Computed properties of InCuO (P4322)

The starting structure is that of Cu2O (Pn-3m), with 1/2 of the Cu replaced by In in one ordered arrangement.

r2SCAN: meta-GGA DFT (VASP), gave the structure
PBEsol: plane-wave DFT (VASP), relaxed for itself
MACE-MPA-0: machine-learned potential, relaxed for itself

Computing times, on virtual CPUs of a shared server
Method | k-points | One run
r2SCAN (VASP) | 5×5×3 | not given
r2SCAN (GPAW) | 5×5×3 | 10 min on 8 CPUs
PBEsol (VASP) | 5×5×3 | not given
HSE03 (VASP) | 3×3×2 | not given
MACE-MPA-0 | n/a | under 1 s on 1 CPU
One run is the wall time to compute the 12-atom cell from scratch, at fixed geometry with those k-points, plus any analysis of its bands, orbitals and charges, which differs between methods.

A machine-learned potential finds that this structure, once disturbed, distorts and gains at least 63 meV per atom.

Property | Method and value
Formation energy (eV/atom) | r2SCAN gives −0.530, PBEsol gives −0.454, MACE-MPA-0 gives −0.559
Volume per atom (Å³) | r2SCAN gives 18.11, PBEsol gives 17.77, MACE-MPA-0 gives 17.57
Bulk modulus (GPa) | PBEsol gives 49
Shear modulus (GPa) | PBEsol gives 3
Debye temperature from elasticity (K) | PBEsol gives 93
Highest TO phonon at Γ (cm⁻¹) | PBEsol gives 590, MACE-MPA-0 gives 499

It has no band gap in r2SCAN. mBJ in the program VASP has no result, as it failed a test of convergence.

At 0 K, PBEsol finds a vibration that is very soft or unstable.

data_InCuO
_symmetry_space_group_name_H-M 'P4322'
_symmetry_Int_Tables_number 95
_cell_length_a 4.794
_cell_length_b 4.794
_cell_length_c 9.457
_cell_angle_alpha 90
_cell_angle_beta 90
_cell_angle_gamma 90
loop_
_atom_site_label
_atom_site_fract_x
_atom_site_fract_y
_atom_site_fract_z
O1 0 0.6011 0
Cu1 0.1565 0.1565 0.625
In1 0.2876 0.2876 0.125